Relaxed structures: In3Ga5As8

In In3Ga5As8, a fraction x of the In atoms was replaced by Al. Every composition used one cell of 16 atoms with 3 of these sites, and the atoms and the lattice relaxed.

In3Ga5As8 (Cm), relaxed in r2SCAN (VASP):
{"group": "Cm", "cell": {"a": 13.665, "b": 4.121, "c": 14.322, "beta": 99.9}, "sites": [["As", "2a", 0.1813, 0, 0.5281], ["As", "2a", 0.184, 0, 0.0316], ["As", "2a", 0.1873, 0.5, 0.2937], ["As", "2a", 0.19, 0.5, 0.7681], ["As", "2a", 0.4266, 0.5, 0.642], ["As", "2a", 0.4346, 0, 0.4046], ["As", "2a", 0.4467, 0, 0.9172], ["As", "2a", 0.4497, 0.5, 0.1634], ["Ga", "2a", 0.0035, 0, 0.0071], ["Ga", "2a", 0.0041, 0.5, 0.2555], ["Ga", "2a", 0.2441, 0.5, 0.6147], ["Ga", "2a", 0.2493, 0, 0.3798], ["Ga", "2a", 0.4964, 0.5, 0.4939], ["In", "2a", 0.2528, 0, 0.8723], ["In", "2a", 0.254, 0.5, 0.1323], ["In", "2a", 0.4957, 0, 0.7458]]}

In3Ga5As8 (Cm), relaxed in PBE (VASP):
{"group": "Cm", "cell": {"a": 13.857, "b": 4.177, "c": 14.518, "beta": 99.92}, "sites": [["As", "2a", 0.1815, 0, 0.5283], ["As", "2a", 0.1841, 0, 0.0316], ["As", "2a", 0.1872, 0.5, 0.2933], ["As", "2a", 0.1899, 0.5, 0.7686], ["As", "2a", 0.427, 0.5, 0.6423], ["As", "2a", 0.4346, 0, 0.4045], ["As", "2a", 0.4465, 0, 0.9167], ["As", "2a", 0.4492, 0.5, 0.1631], ["Ga", "2a", 0.0034, 0, 0.0069], ["Ga", "2a", 0.0039, 0.5, 0.2552], ["Ga", "2a", 0.2445, 0.5, 0.6152], ["Ga", "2a", 0.2493, 0, 0.3798], ["Ga", "2a", 0.4965, 0.5, 0.494], ["In", "2a", 0.253, 0, 0.8725], ["In", "2a", 0.2537, 0.5, 0.1322], ["In", "2a", 0.4959, 0, 0.7459]]}

In3Ga5As8 (Cm), relaxed in LDA (CP2K):
{"group": "Cm", "cell": {"a": 13.546, "b": 4.083, "c": 14.194, "beta": 99.92}, "sites": [["As", "2a", 0.1814, 0, 0.5281], ["As", "2a", 0.1839, 0, 0.0316], ["As", "2a", 0.1872, 0.5, 0.2936], ["As", "2a", 0.1899, 0.5, 0.7682], ["As", "2a", 0.4269, 0.5, 0.642], ["As", "2a", 0.4346, 0, 0.4045], ["As", "2a", 0.4466, 0, 0.917], ["As", "2a", 0.4495, 0.5, 0.1633], ["Ga", "2a", 0.0032, 0, 0.007], ["Ga", "2a", 0.0039, 0.5, 0.2553], ["Ga", "2a", 0.2443, 0.5, 0.6147], ["Ga", "2a", 0.2495, 0, 0.3798], ["Ga", "2a", 0.4966, 0.5, 0.4938], ["In", "2a", 0.2529, 0, 0.8725], ["In", "2a", 0.254, 0.5, 0.1325], ["In", "2a", 0.4957, 0, 0.746]]}

AlIn2Ga5As8 (Cm), relaxed in PBE (VASP):
{"group": "Cm", "cell": {"a": 13.729, "b": 4.14, "c": 14.359, "beta": 100.0}, "sites": [["Al", "2a", 0.4952, 0, 0.7452], ["As", "2a", 0.1779, 0.5, 0.7666], ["As", "2a", 0.1832, 0, 0.0297], ["As", "2a", 0.185, 0, 0.531], ["As", "2a", 0.1884, 0.5, 0.294], ["As", "2a", 0.4329, 0.5, 0.6546], ["As", "2a", 0.4369, 0, 0.4077], ["As", "2a", 0.4455, 0, 0.9055], ["As", "2a", 0.4495, 0.5, 0.16], ["Ga", "2a", 0.0013, 0, 0.0001], ["Ga", "2a", 0.0045, 0.5, 0.2548], ["Ga", "2a", 0.2473, 0.5, 0.6193], ["Ga", "2a", 0.2511, 0, 0.3812], ["Ga", "2a", 0.4986, 0.5, 0.5003], ["In", "2a", 0.2494, 0, 0.8686], ["In", "2a", 0.2533, 0.5, 0.1314]]}

AlIn2Ga5As8 (Cm), relaxed in LDA (CP2K):
{"group": "Cm", "cell": {"a": 13.43, "b": 4.05, "c": 14.044, "beta": 100.0}, "sites": [["Al", "2a", 0.4949, 0, 0.7451], ["As", "2a", 0.1782, 0.5, 0.7662], ["As", "2a", 0.1832, 0, 0.0298], ["As", "2a", 0.1846, 0, 0.5307], ["As", "2a", 0.1884, 0.5, 0.2942], ["As", "2a", 0.4325, 0.5, 0.6539], ["As", "2a", 0.4368, 0, 0.4077], ["As", "2a", 0.446, 0, 0.9063], ["As", "2a", 0.4499, 0.5, 0.1605], ["Ga", "2a", 0.0012, 0, 0.0007], ["Ga", "2a", 0.0044, 0.5, 0.255], ["Ga", "2a", 0.2471, 0.5, 0.6187], ["Ga", "2a", 0.2512, 0, 0.3811], ["Ga", "2a", 0.4984, 0.5, 0.4999], ["In", "2a", 0.2497, 0, 0.8686], ["In", "2a", 0.2536, 0.5, 0.1316]]}

Al2InGa5As8 (Cm), relaxed in r2SCAN (VASP):
{"group": "Cm", "cell": {"a": 13.417, "b": 4.048, "c": 14.025, "beta": 100.0}, "sites": [["Al", "2a", 0.2519, 0.5, 0.1309], ["Al", "2a", 0.497, 0, 0.7461], ["As", "2a", 0.1809, 0.5, 0.7691], ["As", "2a", 0.1849, 0, 0.528], ["As", "2a", 0.1875, 0.5, 0.2838], ["As", "2a", 0.1891, 0, 0.0421], ["As", "2a", 0.4339, 0.5, 0.6542], ["As", "2a", 0.436, 0, 0.4059], ["As", "2a", 0.4383, 0.5, 0.1582], ["As", "2a", 0.4496, 0, 0.9083], ["Ga", "2a", 0.0008, 0.5, 0.2513], ["Ga", "2a", 0.004, 0, 0.0041], ["Ga", "2a", 0.2478, 0.5, 0.6185], ["Ga", "2a", 0.249, 0, 0.3752], ["Ga", "2a", 0.4979, 0.5, 0.4987], ["In", "2a", 0.2514, 0, 0.8754]]}

Al2InGa5As8 (Cm), relaxed in PBE (VASP):
{"group": "Cm", "cell": {"a": 13.59, "b": 4.101, "c": 14.203, "beta": 100.02}, "sites": [["Al", "2a", 0.2516, 0.5, 0.1307], ["Al", "2a", 0.4972, 0, 0.7463], ["As", "2a", 0.1808, 0.5, 0.7695], ["As", "2a", 0.1853, 0, 0.5282], ["As", "2a", 0.1873, 0.5, 0.2833], ["As", "2a", 0.1892, 0, 0.0422], ["As", "2a", 0.4345, 0.5, 0.6548], ["As", "2a", 0.4362, 0, 0.406], ["As", "2a", 0.4376, 0.5, 0.1578], ["As", "2a", 0.4492, 0, 0.9079], ["Ga", "2a", 0.0004, 0.5, 0.251], ["Ga", "2a", 0.0039, 0, 0.0038], ["Ga", "2a", 0.2482, 0.5, 0.619], ["Ga", "2a", 0.2491, 0, 0.3749], ["Ga", "2a", 0.4983, 0.5, 0.499], ["In", "2a", 0.2512, 0, 0.8754]]}

Al2InGa5As8 (Cm), relaxed in LDA (CP2K):
{"group": "Cm", "cell": {"a": 13.303, "b": 4.016, "c": 13.903, "beta": 100.02}, "sites": [["Al", "2a", 0.2518, 0.5, 0.1307], ["Al", "2a", 0.4969, 0, 0.7462], ["As", "2a", 0.181, 0.5, 0.7692], ["As", "2a", 0.185, 0, 0.5281], ["As", "2a", 0.1875, 0.5, 0.2838], ["As", "2a", 0.1889, 0, 0.042], ["As", "2a", 0.4341, 0.5, 0.6542], ["As", "2a", 0.4361, 0, 0.4059], ["As", "2a", 0.4383, 0.5, 0.1583], ["As", "2a", 0.4494, 0, 0.9084], ["Ga", "2a", 0.0008, 0.5, 0.2513], ["Ga", "2a", 0.0037, 0, 0.0042], ["Ga", "2a", 0.2481, 0.5, 0.6184], ["Ga", "2a", 0.2491, 0, 0.3751], ["Ga", "2a", 0.4981, 0.5, 0.4987], ["In", "2a", 0.2514, 0, 0.8754]]}

Al3Ga5As8 (Cm), relaxed in r2SCAN (VASP):
{"group": "Cm", "cell": {"a": 13.299, "b": 4.014, "c": 13.883, "beta": 100.07}, "sites": [["Al", "2a", 0.0001, 0.5, 0.7498], ["Al", "2a", 0.2497, 0.5, 0.125], ["Al", "2a", 0.25, 0, 0.8749], ["As", "2a", 0.1873, 0, 0.5313], ["As", "2a", 0.1876, 0.5, 0.7813], ["As", "2a", 0.1877, 0.5, 0.2814], ["As", "2a", 0.1878, 0, 0.0314], ["As", "2a", 0.4373, 0.5, 0.1564], ["As", "2a", 0.4374, 0, 0.4061], ["As", "2a", 0.4375, 0, 0.9061], ["As", "2a", 0.4376, 0.5, 0.6564], ["Ga", "2a", 0.0002, 0, 0.0003], ["Ga", "2a", 0.0003, 0.5, 0.2501], ["Ga", "2a", 0.2498, 0, 0.3753], ["Ga", "2a", 0.25, 0.5, 0.6247], ["Ga", "2a", 0.4997, 0.5, 0.4998]]}

Al3Ga5As8 (Cm), relaxed in PBE (VASP):
{"group": "Cm", "cell": {"a": 13.464, "b": 4.065, "c": 14.055, "beta": 100.09}, "sites": [["Al", "2a", 0.0003, 0.5, 0.75], ["Al", "2a", 0.2495, 0.5, 0.1246], ["Al", "2a", 0.2498, 0, 0.875], ["As", "2a", 0.1875, 0.5, 0.7819], ["As", "2a", 0.1877, 0.5, 0.2807], ["As", "2a", 0.1877, 0, 0.5314], ["As", "2a", 0.1878, 0, 0.0313], ["As", "2a", 0.4368, 0.5, 0.156], ["As", "2a", 0.437, 0, 0.9056], ["As", "2a", 0.4376, 0, 0.4062], ["As", "2a", 0.4382, 0.5, 0.6571], ["Ga", "2a", 0, 0, 0.5002], ["Ga", "2a", 0, 0.5, 0.2498], ["Ga", "2a", 0.2499, 0, 0.3749], ["Ga", "2a", 0.2503, 0.5, 0.6253], ["Ga", "2a", 0.4998, 0.5, 0.9999]]}

Al3Ga5As8 (Cm), relaxed in LDA (CP2K):
{"group": "Cm", "cell": {"a": 13.19, "b": 3.983, "c": 13.769, "beta": 100.09}, "sites": [["Al", "2a", 0, 0.5, 0.7497], ["Al", "2a", 0.2497, 0.5, 0.125], ["Al", "2a", 0.25, 0, 0.8748], ["As", "2a", 0.1873, 0, 0.5312], ["As", "2a", 0.1876, 0.5, 0.7812], ["As", "2a", 0.1877, 0.5, 0.2815], ["As", "2a", 0.1878, 0, 0.0313], ["As", "2a", 0.4373, 0.5, 0.1565], ["As", "2a", 0.4374, 0, 0.4061], ["As", "2a", 0.4375, 0, 0.9061], ["As", "2a", 0.4376, 0.5, 0.6564], ["Ga", "2a", 0.0001, 0, 0.0004], ["Ga", "2a", 0.0003, 0.5, 0.2501], ["Ga", "2a", 0.2498, 0, 0.3753], ["Ga", "2a", 0.25, 0.5, 0.6246], ["Ga", "2a", 0.4998, 0.5, 0.4998]]}
